Computed properties of Mg2Pt3Zn3 (Amm2)

This crystal was modelled from Mg2Ir3Zn3 (Amm2) by replacing Ir by Pt.

Structure relaxed by r2SCAN in our DFT code. Relaxed separately: PBEsol (our DFT code).

Computing times, on virtual CPUs of a shared AMD EPYC server
Method | k-points | One run
r2SCAN (our DFT code) | 13×6×6 | 2.6 min on 1 CPU
PBEsol (our DFT code) | 13×6×6 | 83 s on 1 CPU
r2SCAN+SOC (our DFT code) | 13×6×6 | 3.3 min on 6 CPUs
HSE06 (our DFT code) | 11×5×5 | 1.9 min on 6 CPUs
One run is the wall time to compute the 8-atom cell from scratch, at fixed geometry with those k-points, plus any analysis of its bands, orbitals and charges, which differs between methods.

The resistivity is only the part that phonons cause in a perfect, ordered crystal, by the Boltzmann equation with harmonic phonons and no thermal expansion. In tests, half of 74 compounds measured 1.1 to 2 times r2SCAN's value, or 1.2 to 2.1 times PBEsol's, in part from their defects. A quarter measured more, carbides often several times as much, and a few about a third less than was computed. Spin-orbit coupling is left out, and can matter with Pt: in tests with Ta, W, Re, Ir and Pt, leaving it out put the resistivity 4 to 36% low. The mean over directions is the inverse of the mean conductivity, and is near a polycrystal's value.

Formation energy (eV/atom): r2SCAN gives −0.670, PBEsol gives −0.609
Volume per atom (Å³): r2SCAN gives 15.33, PBEsol gives 15.16
Resistivity from phonons at 300 K (mean over directions), in μΩ cm: r2SCAN gives 7.38, PBEsol gives 6.63
Bulk modulus (GPa): PBEsol gives 143

It has no band gap in r2SCAN. It has none in HSE06 either. VdW-DF2 in the program VASP disagrees on the volume per atom, giving 17.37 Å³.

At 0 K, r2SCAN finds no imaginary vibration in a supercell of 160 atoms.

The crystal is orthorhombic (Amm2). Its primitive cell in POSCAR format:
Mg2Pt3Zn3
1.0
2.8212 0 0
0 6.0879 3.571
0 -6.0879 3.571
Mg Zn Pt
2 3 3
Direct
0 0.1273 0.8755
0 0.8755 0.1273
0 0.6182 0.6182
0 0.5408 0.2065
0 0.2065 0.5408
0.5 0.2499 0.2499
0.5 0.8699 0.5048
0.5 0.5048 0.8699